Relaxed structures: MoPt5Cu4

Films of MoPt5Cu4 with (110) faces were cut to different thicknesses. Each has the bulk's composition, and bare surfaces. The in-plane lattice was held at the bulk's, and all atoms relaxed.

MoPt5Cu4 (P4/mmm), relaxed in r2SCAN+D3(BJ)-ATM:
{"group": "P4/mmm", "cell": {"a": 2.758, "c": 18.033}, "sites": [["Cu", "2g", 0, 0, 0.2079], ["Cu", "2g", 0, 0, 0.4023], ["Mo", "1a", 0, 0, 0], ["Pt", "1d", 0.5, 0.5, 0.5], ["Pt", "2h", 0.5, 0.5, 0.1062], ["Pt", "2h", 0.5, 0.5, 0.3042]]}

The (110) surface of MoPt5Cu4 (P4/mmm), 3.9 Å film, relaxed in r2SCAN:
20
Lattice="18.0817 0 0 0 3.9067 0 0 0 14.9434" pbc="T T F"
Cu 7.315 1.953 6.415
Cu 10.767 1.953 6.415
Pt 1.897 0 6.503
Pt 16.185 0 6.503
Pt 5.602 0 6.563
Pt 9.041 0 6.565
Pt 12.48 0 6.563
Cu 3.782 1.953 6.578
Cu 14.3 1.953 6.578
Mo 0 1.953 6.657
Mo 0 0 8.286
Cu 3.782 0 8.365
Cu 14.3 0 8.365
Pt 1.897 1.953 8.44
Pt 5.602 1.953 8.381
Pt 9.041 1.953 8.378
Pt 12.48 1.953 8.381
Pt 16.185 1.953 8.44
Cu 7.315 0 8.529
Cu 10.767 0 8.529

The (110) surface of MoPt5Cu4 (P4/mmm), 3.9 Å film, relaxed in PBEsol:
20
Lattice="17.9812 0 0 0 3.8867 0 0 0 14.9434" pbc="T T F"
Cu 7.272 1.943 6.423
Cu 10.709 1.943 6.423
Pt 1.894 0 6.518
Pt 16.087 0 6.518
Pt 5.564 0 6.569
Pt 8.991 0 6.571
Pt 12.417 0 6.569
Cu 3.759 1.943 6.567
Cu 14.222 1.943 6.567
Mo 0 1.943 6.655
Mo 0 0 8.288
Cu 3.759 0 8.376
Cu 14.222 0 8.376
Pt 1.894 1.943 8.425
Pt 5.564 1.943 8.374
Pt 8.991 1.943 8.372
Pt 12.417 1.943 8.374
Pt 16.087 1.943 8.425
Cu 7.272 0 8.521
Cu 10.709 0 8.521

The (110) surface of MoPt5Cu4 (P4/mmm), 5.8 Å film, relaxed in r2SCAN:
30
Lattice="18.0817 0 0 0 3.9067 0 0 0 16.8868" pbc="T T F"
Pt 1.837 0 6.458
Pt 16.244 0 6.458
Cu 3.673 1.953 6.488
Cu 14.409 1.953 6.488
Pt 5.446 0 6.573
Pt 9.041 0 6.587
Pt 12.636 0 6.573
Mo 0 1.953 6.57
Cu 7.222 1.953 6.565
Cu 10.86 1.953 6.565
Mo 0 0 8.443
Cu 3.638 0 8.443
Cu 7.228 0 8.443
Cu 10.854 0 8.443
Cu 14.444 0 8.443
Pt 1.853 1.953 8.443
Pt 5.383 1.953 8.443
Pt 9.041 1.953 8.443
Pt 12.699 1.953 8.443
Pt 16.228 1.953 8.443
Pt 5.446 0 10.313
Pt 9.041 0 10.3
Pt 12.636 0 10.313
Mo 0 1.953 10.317
Cu 7.222 1.953 10.322
Cu 10.86 1.953 10.322
Pt 1.837 0 10.429
Pt 16.244 0 10.429
Cu 3.673 1.953 10.399
Cu 14.409 1.953 10.399

The (110) surface of MoPt5Cu4 (P4/mmm), 5.8 Å film, relaxed in PBEsol:
30
Lattice="17.9812 0 0 0 3.8867 0 0 0 16.8868" pbc="T T F"
Pt 1.84 0 6.485
Pt 16.141 0 6.485
Cu 3.663 1.943 6.497
Cu 14.318 1.943 6.497
Pt 5.427 0 6.58
Pt 8.991 0 6.59
Pt 12.554 0 6.58
Mo 0 1.943 6.577
Cu 7.191 1.943 6.564
Cu 10.79 1.943 6.564
Mo 0 0 8.443
Cu 3.632 0 8.443
Cu 7.195 0 8.443
Cu 10.786 0 8.443
Cu 14.35 0 8.443
Pt 1.85 1.943 8.443
Pt 5.369 1.943 8.443
Pt 8.991 1.943 8.443
Pt 12.612 1.943 8.443
Pt 16.131 1.943 8.443
Pt 5.427 0 10.306
Pt 8.991 0 10.297
Pt 12.554 0 10.306
Mo 0 1.943 10.31
Cu 7.191 1.943 10.323
Cu 10.79 1.943 10.323
Pt 1.84 0 10.402
Pt 16.141 0 10.402
Cu 3.663 1.943 10.39
Cu 14.318 1.943 10.39

The (110) surface of MoPt5Cu4 (P4/mmm), 7.8 Å film, relaxed in r2SCAN:
40
Lattice="18.0817 0 0 0 3.9067 0 0 0 18.8302" pbc="T T F"
Pt 1.936 0 6.502
Pt 16.146 0 6.502
Cu 3.723 1.953 6.493
Cu 14.359 1.953 6.493
Pt 5.49 0 6.553
Pt 9.041 0 6.576
Pt 12.592 0 6.553
Mo 0 1.953 6.57
Cu 7.259 1.953 6.555
Cu 10.822 1.953 6.555
Mo 0 0 8.275
Cu 3.709 0 8.419
Cu 14.373 0 8.419
Pt 5.445 1.953 8.447
Pt 12.637 1.953 8.447
Cu 7.244 0 8.45
Cu 10.837 0 8.45
Pt 1.887 1.953 8.451
Pt 9.041 1.953 8.463
Pt 16.195 1.953 8.451
Pt 1.887 0 10.379
Pt 5.445 0 10.383
Pt 9.041 0 10.367
Pt 12.637 0 10.383
Pt 16.195 0 10.379
Cu 3.709 1.953 10.411
Cu 7.244 1.953 10.38
Cu 10.837 1.953 10.38
Cu 14.373 1.953 10.411
Mo 0 1.953 10.555
Mo 0 0 12.26
Cu 3.723 0 12.337
Cu 7.259 0 12.276
Cu 10.822 0 12.276
Cu 14.359 0 12.337
Pt 1.936 1.953 12.328
Pt 5.49 1.953 12.278
Pt 9.041 1.953 12.254
Pt 12.592 1.953 12.278
Pt 16.146 1.953 12.328

The (110) surface of MoPt5Cu4 (P4/mmm), 7.8 Å film, relaxed in PBEsol:
40
Lattice="17.9812 0 0 0 3.8867 0 0 0 18.8302" pbc="T T F"
Pt 1.919 0 6.527
Pt 16.062 0 6.527
Cu 3.707 1.943 6.508
Cu 14.275 1.943 6.508
Pt 5.469 0 6.568
Pt 8.991 0 6.587
Pt 12.513 0 6.568
Mo 0 1.943 6.586
Cu 7.225 1.943 6.556
Cu 10.756 1.943 6.556
Mo 0 0 8.314
Cu 3.694 0 8.426
Cu 14.288 0 8.426
Pt 5.423 1.943 8.449
Pt 12.558 1.943 8.449
Cu 7.208 0 8.458
Cu 10.773 0 8.458
Pt 1.879 1.943 8.454
Pt 8.991 1.943 8.463
Pt 16.102 1.943 8.454
Pt 1.879 0 10.376
Pt 5.423 0 10.381
Pt 8.991 0 10.367
Pt 12.558 0 10.381
Pt 16.102 0 10.376
Cu 3.694 1.943 10.404
Cu 7.208 1.943 10.372
Cu 10.773 1.943 10.372
Cu 14.288 1.943 10.404
Mo 0 1.943 10.516
Mo 0 0 12.244
Pt 8.991 1.943 12.243
Cu 3.707 0 12.322
Cu 7.225 0 12.274
Cu 10.756 0 12.274
Cu 14.275 0 12.322
Pt 1.919 1.943 12.304
Pt 5.469 1.943 12.263
Pt 12.513 1.943 12.263
Pt 16.062 1.943 12.304

The (110) surface of MoPt5Cu4 (P4/mmm), 7.8 Å film, relaxed in r2SCAN+D3(BJ)-ATM:
40
Lattice="18.0305 0 0 0 3.9 0 0 0 18.8302" pbc="T T F"
Pt 1.936 0 6.507
Pt 16.095 0 6.507
Cu 3.715 1.95 6.496
Cu 14.315 1.95 6.496
Pt 5.476 0 6.555
Pt 9.015 0 6.577
Pt 12.554 0 6.555
Mo 0 1.95 6.575
Cu 7.24 1.95 6.556
Cu 10.79 1.95 6.556
Mo 0 0 8.282
Cu 3.702 0 8.424
Cu 14.329 0 8.424
Pt 5.432 1.95 8.449
Pt 12.598 1.95 8.449
Cu 7.225 0 8.453
Cu 10.805 0 8.453
Pt 1.886 1.95 8.453
Pt 9.015 1.95 8.464
Pt 16.145 1.95 8.453
Pt 1.886 0 10.377
Pt 5.432 0 10.382
Pt 9.015 0 10.366
Pt 12.598 0 10.382
Pt 16.145 0 10.377
Cu 3.702 1.95 10.407
Cu 7.225 1.95 10.377
Cu 10.805 1.95 10.377
Cu 14.329 1.95 10.407
Mo 0 1.95 10.549
Mo 0 0 12.255
Cu 3.715 0 12.334
Cu 7.24 0 12.274
Cu 10.79 0 12.274
Cu 14.315 0 12.334
Pt 1.936 1.95 12.323
Pt 5.476 1.95 12.276
Pt 9.015 1.95 12.253
Pt 12.554 1.95 12.276
Pt 16.095 1.95 12.323
